Orthorhombic BaCaCoNaN from first principles

BaCaCoNaN was built from Ba2CoAgN (P4/mmm) by replacing Ag by Na, then replacing 50% of the Ba by Ca in an ordered pattern.

r2SCAN: meta-GGA DFT (our DFT code), gave the structure
HSE06: hybrid DFT (our DFT code), relaxed for itself
PBEsol: plane-wave DFT (our DFT code), relaxed for itself
SevenNet-0: machine-learned potential, relaxed for itself

Computing times, on virtual CPUs of a shared AMD EPYC server
Method | k-points | One run
r2SCAN (our DFT code) | 6×6×6 | 1.9 min on 1 CPU
r2SCAN (VASP) | 6×6×6 | not given
PBEsol (our DFT code) | 6×6×6 | 54 s on 1 CPU
r2SCAN (our DFT code, second run) | 6×6×6 | 69 s on 1 CPU
r2SCAN-L (VASP) | 6×6×6 | not given
HSE06 (our DFT code) | 6×6×6 | 63 s on 8 CPUs
SevenNet-0 | n/a | under 1 s on 1 CPU
PBEsol+DMFT (w2dynamics) | 6×6×6 | not given
One run is the wall time to compute the 10-atom cell from scratch, at fixed geometry with those k-points, plus any analysis of its bands, orbitals and charges, which differs between methods. DMFT's k-points and times are for primitive cells, which can have fewer atoms, and one run covers its bands and all the iterations of its loop.

A machine-learned potential finds that this structure, once disturbed, distorts and gains at least 56 meV per atom. The properties listed below are for a state with no moment on Co. HSE06 tends to make a metal's bands too wide and its moments too large, so a GGA is often nearer to measurement. The density of states is a broadened average over interpolated bands, and can be 20% or more from the value at the Fermi level itself.

The crystal is orthorhombic (Imma). Its primitive cell in POSCAR format:
BaCaCoNaN
1.0
5.5738 0.1147 3.5806
0.1147 5.5738 3.5806
-0.1147 -5.5738 3.5806
N Co Na Ca Ba
2 2 2 2 2
Direct
0.0148 0.25 0.2352
0.9852 0.75 0.7648
0 0 0
0 0.5 0.5
0.5 0 0.5
0.5 0.5 0
0 0.5 0
0.5 0 0
0 0 0.5
0.5 0.5 0.5

At 0 K, PBEsol finds no imaginary vibration at the zone centre, though SevenNet-0 finds it unstable, with imaginary vibration at the zone centre (down to 36i cm⁻¹).

Property | r2SCAN | HSE06 | PBEsol | SevenNet-0
Formation energy (eV/atom) | −0.107 | 0.077 | −0.193 | −0.129
Volume per atom (Å³) | 22.24 | 22.28 | 21.51 | 23.13
Bulk modulus (GPa) | n/a | n/a | 50 | 41
Density of states within 0.4 eV of E_F (states/eV per atom) | 0.54 | 0.44 | 0.57 | n/a
Shear modulus (GPa) | n/a | n/a | 27 | 18
Debye temperature from elasticity (K) | n/a | n/a | 303 | 253

It has no band gap in r2SCAN. It has none in HSE06 either. Dynamical mean-field theory (PBEsol+DMFT in w2dynamics; U = 8.1 eV and J = 0.88 eV on Co d; a static U of 6 eV on N p) describes the paramagnet at 600 K. Such results depend on U and J, and some true Mott insulators stay metals. The paramagnet is a Fermi liquid. It has a mass enhancement of 1.4 and no large unscreened d moment.